Relaxed structures: Ba2GaSnP

One point defect at a time was put into Ba2GaSnP: Ga vacancy; Ba vacancy (3-fold site); H interstitial. The perfect cell has 30 atoms. Its lattice was held, and the atoms relaxed.

Ba2GaSnP (P-1), relaxed in r2SCAN:
{"group": "P-1", "cell": {"a": 4.6, "b": 7.908, "c": 10.122, "alpha": 107.74, "beta": 90.0, "gamma": 90.0}, "sites": [["Ba", "2i", 0.2499, 0.231, 0.9675], ["Ba", "2i", 0.25, 0.1983, 0.3963], ["Ga", "2i", 0.2501, 0.5196, 0.7422], ["P", "2i", 0.25, 0.8233, 0.8261], ["Sn", "2i", 0.25, 0.6712, 0.2998]]}

Ba2GaSnP (P-1), relaxed in PBEsol:
{"group": "P-1", "cell": {"a": 4.553, "b": 7.79, "c": 9.867, "alpha": 107.23, "beta": 90.0, "gamma": 90.0}, "sites": [["Ba", "2i", 0.2498, 0.2343, 0.9676], ["Ba", "2i", 0.25, 0.1963, 0.3977], ["Ga", "2i", 0.2501, 0.5237, 0.74], ["P", "2i", 0.25, 0.8302, 0.8275], ["Sn", "2i", 0.25, 0.6701, 0.3012]]}

A neutral Ga vacancy in Ba2GaSnP (P-1), 30-atom cell, relaxed in r2SCAN:
29
Lattice="7.9077 -4.5999 -0.0039 -4.8284 0 -9.6382 7.9077 9.1998 -0.0039" pbc="T T T"
Ba 1.143 1.113 -9.302
Ba 1.256 5.764 -9.335
Ba 9.033 5.758 -9.302
P 3.934 -3.408 -8.013
P 3.957 1.101 -7.984
P 4.015 5.766 -7.965
Ga -1.818 1.133 -7.168
Ga 6.129 1.154 -7.18
Ga 6.139 5.758 -7.101
Sn -0.387 3.436 -6.806
Sn -0.396 -1.131 -6.704
Sn 7.522 3.439 -6.734
Ba 3.538 3.447 -5.832
Ba 11.426 3.462 -5.842
Ba 3.681 -1.149 -5.685
Ba 7.432 1.096 -3.86
Ba -0.529 1.205 -3.861
Ba 7.61 5.768 -3.797
Sn 3.68 1.093 -2.782
Sn 3.553 5.723 -2.845
Sn 11.584 5.824 -2.812
Ga 4.995 3.428 -2.429
Ga 12.878 3.472 -2.441
P 5.237 -1.152 -2.293
P 7.155 3.383 -1.677
P 7.133 8.12 -1.674
Ba 2.096 -1.132 -0.314
Ba 9.913 3.426 -0.255
Ba 10.042 -1.149 -0.174

A neutral Ga vacancy in Ba2GaSnP (P-1), 30-atom cell, relaxed in PBEsol:
29
Lattice="7.7895 -4.5532 0.0436 -4.8141 0 -9.4514 7.7895 9.1064 0.0436" pbc="T T T"
Ba 1.055 1.098 -9.098
Ba 1.165 5.705 -9.119
Ba 8.826 5.704 -9.041
P 3.788 -3.377 -7.817
P 3.812 1.09 -7.8
P 3.874 5.709 -7.769
Ga -1.857 1.119 -7
Ga 5.967 1.141 -6.963
Ga 5.983 5.7 -6.873
Sn -0.425 3.4 -6.663
Sn -0.427 -1.117 -6.538
Sn 7.368 3.402 -6.521
Ba 3.429 3.406 -5.667
Ba 11.192 3.428 -5.621
Ba 3.569 -1.136 -5.534
Ba -0.522 1.208 -3.778
Ba 7.312 1.074 -3.734
Ba 7.505 5.71 -3.669
Sn 3.502 5.669 -2.782
Sn 3.617 1.073 -2.709
Sn 11.403 5.773 -2.693
Ga 4.937 3.398 -2.364
Ga 12.706 3.435 -2.328
P 5.148 -1.139 -2.22
P 7.084 3.346 -1.583
P 7.067 8.042 -1.578
Ba 2.081 -1.122 -0.285
Ba 9.788 3.394 -0.191
Ba 9.878 -1.142 -0.134

A neutral Ba vacancy (3-fold site) in Ba2GaSnP (P-1), 30-atom cell, spin-polarized, relaxed in r2SCAN:
29
Lattice="7.9077 -4.5999 -0.0039 -4.8284 0 -9.6382 7.9077 9.1998 -0.0039" pbc="T T T"
Ba 1.097 1.139 -9.342
Ba 9.059 5.716 -9.345
Ba 1.224 5.79 -9.326
P 3.948 1.152 -8.024
P 3.9 -3.35 -7.891
P 3.961 5.656 -7.893
Ga 6.066 1.147 -7.184
Ga -1.909 1.22 -7.082
Ga 6.056 5.689 -7.082
Sn 7.493 -1.14 -6.761
Sn 7.504 3.425 -6.738
Sn -0.511 -1.137 -6.636
Ba 11.403 3.441 -5.942
Ba 3.385 -1.093 -5.796
Ba 3.396 3.413 -5.808
Ba -0.316 1.146 -3.768
Ba 7.562 1.147 -3.829
Ba 7.639 5.757 -3.773
Sn 11.424 5.724 -3.029
Sn 3.536 1.174 -2.944
Sn 3.494 5.743 -2.921
Ga 4.869 -1.177 -2.524
Ga 12.844 3.441 -2.535
Ga 4.94 3.477 -2.512
P 6.996 -1.149 -1.669
P 7.059 3.446 -1.662
P 7.029 8.059 -1.691
Ba 9.827 -1.215 -0.337
Ba 9.874 3.51 -0.334

A neutral Ba vacancy (3-fold site) in Ba2GaSnP (P-1), 30-atom cell, spin-polarized, relaxed in PBEsol:
29
Lattice="7.7895 -4.5532 0.0436 -4.8141 0 -9.4514 7.7895 9.1064 0.0436" pbc="T T T"
Ba 0.991 1.112 -9.112
Ba 1.109 5.72 -9.089
Ba 8.815 5.689 -9.071
P 3.798 1.142 -7.848
P 3.737 -3.298 -7.733
P 3.816 5.587 -7.723
Ga 5.895 1.127 -6.945
Ga -1.954 1.179 -6.941
Ga 5.895 5.657 -6.852
Sn 7.316 -1.141 -6.541
Sn 7.324 3.395 -6.508
Sn -0.585 -1.12 -6.387
Ba 11.187 3.409 -5.773
Ba 3.247 -1.084 -5.651
Ba 3.29 3.378 -5.658
Ba -0.297 1.122 -3.677
Ba 7.455 1.147 -3.702
Ba 7.528 5.701 -3.631
Sn 3.505 1.16 -2.901
Sn 3.447 5.688 -2.86
Sn 11.268 5.659 -2.941
Ga 4.843 -1.163 -2.529
Ga 4.891 3.448 -2.449
Ga 12.695 3.398 -2.438
P 6.927 -1.134 -1.58
P 6.982 3.404 -1.534
P 6.96 7.981 -1.544
Ba 9.704 -1.185 -0.278
Ba 9.76 3.459 -0.273

A neutral H interstitial in Ba2GaSnP (P-1), 30-atom cell, relaxed in r2SCAN:
31
Lattice="7.9077 -4.5999 -0.0039 -4.8284 0 -9.6382 7.9077 9.1998 -0.0039" pbc="T T T"
Ba 1.147 1.163 -9.31
Ba 1.141 5.743 -9.316
Ba 9.044 5.753 -9.3
H 7.64 3.44 -8.49
P 3.91 -3.449 -7.9
P 3.921 1.138 -7.905
P 3.909 5.763 -7.895
Ga 6.032 1.029 -7.065
Ga -1.845 1.152 -7.124
Ga 6.031 5.866 -7.081
Sn 7.475 -1.174 -6.707
Sn -0.441 -1.124 -6.702
Sn 7.428 3.445 -6.656
Ba 3.42 3.449 -5.77
Ba 3.409 -1.166 -5.746
Ba 11.372 3.474 -5.731
Ba -0.376 1.148 -3.759
Ba 7.558 1.112 -3.77
Ba 7.545 5.787 -3.769
Sn 3.538 1.156 -2.838
Sn 3.538 5.742 -2.822
Sn 11.424 5.753 -2.797
Ga 4.932 3.45 -2.459
Ga 4.898 -1.149 -2.425
Ga 12.801 3.451 -2.384
P 7.091 3.45 -1.672
P 7.05 -1.152 -1.629
P 7.064 8.053 -1.635
Ba 9.829 -1.167 -0.267
Ba 1.915 -1.139 -0.255
Ba 9.85 3.451 -0.245

A neutral H interstitial in Ba2GaSnP (P-1), 30-atom cell, relaxed in PBEsol:
31
Lattice="7.7895 -4.5532 0.0436 -4.8141 0 -9.4514 7.7895 9.1064 0.0436" pbc="T T T"
Ba 1.056 1.156 -9.093
Ba 1.044 5.683 -9.093
Ba 8.828 5.699 -9.029
H 7.433 3.404 -8.287
P 3.767 -3.416 -7.717
P 3.778 1.121 -7.726
P 3.765 5.704 -7.716
Ga -1.888 1.14 -6.95
Ga 5.862 1.022 -6.825
Ga 5.861 5.798 -6.84
Sn 7.32 -1.163 -6.496
Sn -0.481 -1.114 -6.537
Sn 7.257 3.409 -6.431
Ba 3.291 -1.157 -5.589
Ba 3.323 3.411 -5.616
Ba 11.131 3.437 -5.528
Ba -0.366 1.138 -3.683
Ba 7.448 1.104 -3.653
Ba 7.427 5.732 -3.65
Sn 3.489 1.145 -2.783
Sn 3.484 5.687 -2.762
Sn 11.249 5.697 -2.683
Ga 4.851 -1.136 -2.372
Ga 4.883 3.418 -2.408
Ga 12.627 3.419 -2.272
P 7.02 3.418 -1.578
P 6.981 -1.14 -1.531
P 6.989 7.975 -1.528
Ba 9.708 -1.157 -0.204
Ba 1.911 -1.13 -0.24
Ba 9.72 3.413 -0.18
